Relaxed structures: TiO2

Films of TiO2 with (001) faces were cut to different thicknesses. Each has the bulk's composition, and bare surfaces. The in-plane lattice was held at the bulk's, and all atoms relaxed.

The (001) surface of TiO2 (Pbcn), 4.9 Å film, relaxed in r2SCAN (VASP):
12
Lattice="4.5503 0 0 0 5.516 0 0 0 17.0892" pbc="T T F"
O 3.291 0.415 6.559
O 3.534 3.173 6.559
Ti 2.571 1.832 7.409
Ti 4.255 4.59 7.409
O 0.959 0.771 7.991
O 1.317 3.529 7.991
O 3.234 1.987 9.098
O 3.592 4.745 9.098
Ti 0.296 0.926 9.68
Ti 1.979 3.684 9.68
O 1.016 2.343 10.53
O 1.259 5.101 10.53

The (001) surface of TiO2 (Pbcn), 4.9 Å film, relaxed in LDA (SIESTA):
12
Lattice="4.5063 0 0 0 5.4542 0 0 0 17.0892" pbc="T T F"
O 3.242 0.39 6.581
O 3.518 3.118 6.581
Ti 2.546 1.813 7.427
Ti 4.214 4.54 7.427
O 0.935 0.757 7.978
O 1.318 3.484 7.978
O 3.188 1.97 9.111
O 3.571 4.697 9.111
Ti 0.292 0.915 9.662
Ti 1.961 3.642 9.662
O 0.989 2.337 10.509
O 1.265 5.064 10.509

The (001) surface of TiO2 (Pbcn), 7.3 Å film, relaxed in r2SCAN (VASP):
18
Lattice="4.5503 0 0 0 5.516 0 0 0 19.5302" pbc="T T F"
O 3.341 0.523 6.55
O 3.485 3.281 6.55
Ti 2.461 1.87 7.351
Ti 4.365 4.628 7.351
O 0.975 0.752 8.074
O 1.3 3.51 8.074
O 3.307 2.092 8.986
O 3.519 4.85 8.986
Ti 0 0.898 9.765
Ti 2.275 3.656 9.765
O 1.244 2.092 10.544
O 1.032 4.85 10.544
O 3.575 0.752 11.456
O 3.25 3.51 11.456
Ti 2.09 1.87 12.18
Ti 0.186 4.628 12.18
O 1.21 0.523 12.98
O 1.066 3.281 12.98

The (001) surface of TiO2 (Pbcn), 7.3 Å film, relaxed in LDA (SIESTA):
18
Lattice="4.5063 0 0 0 5.4542 0 0 0 19.5302" pbc="T T F"
O 3.33 0.527 6.585
O 3.43 3.254 6.585
Ti 2.43 1.859 7.375
Ti 4.33 4.586 7.375
O 0.972 0.731 8.095
O 1.282 3.458 8.095
O 3.273 2.064 8.993
O 3.486 4.791 8.993
Ti 0 0.881 9.765
Ti 2.253 3.608 9.765
O 1.233 2.064 10.538
O 1.02 4.791 10.538
O 3.535 0.731 11.435
O 3.225 3.458 11.435
Ti 2.077 1.859 12.156
Ti 0.177 4.586 12.156
O 1.177 0.527 12.945
O 1.077 3.254 12.945

The (001) surface of TiO2 (Pbcn), 9.8 Å film, relaxed in r2SCAN (VASP):
24
Lattice="4.5503 0 0 0 5.516 0 0 0 21.9713" pbc="T T F"
O 3.341 0.469 6.51
O 3.485 3.227 6.51
Ti 2.527 1.859 7.347
Ti 4.299 4.617 7.347
O 0.993 0.671 8.054
O 1.283 3.429 8.054
O 3.332 2.044 8.968
O 3.494 4.802 8.968
Ti 0.152 0.894 9.713
Ti 2.123 3.652 9.713
O 1.251 2.104 10.581
O 1.024 4.862 10.581
O 3.526 0.654 11.39
O 3.3 3.412 11.39
Ti 2.427 1.864 12.258
Ti 4.398 4.622 12.258
O 1.057 0.714 13.003
O 1.219 3.472 13.003
O 3.268 2.087 13.917
O 3.558 4.845 13.917
Ti 0.252 0.899 14.624
Ti 2.023 3.657 14.624
O 1.066 2.289 15.461
O 1.209 5.047 15.461

The (001) surface of TiO2 (Pbcn), 9.8 Å film, relaxed in LDA (SIESTA):
24
Lattice="4.5063 0 0 0 5.4542 0 0 0 21.9713" pbc="T T F"
O 3.322 0.467 6.564
O 3.438 3.194 6.564
Ti 2.494 1.841 7.393
Ti 4.265 4.568 7.393
O 0.992 0.646 8.085
O 1.261 3.373 8.085
O 3.299 2.029 9
O 3.46 4.756 9
Ti 0.149 0.887 9.729
Ti 2.104 3.614 9.729
O 1.237 2.082 10.599
O 1.016 4.809 10.599
O 3.491 0.645 11.372
O 3.269 3.372 11.372
Ti 2.402 1.84 12.242
Ti 4.357 4.568 12.242
O 1.046 0.699 12.971
O 1.207 3.426 12.971
O 3.245 2.081 13.886
O 3.514 4.808 13.886
Ti 0.241 0.886 14.578
Ti 2.012 3.613 14.578
O 1.069 2.26 15.407
O 1.185 4.987 15.407
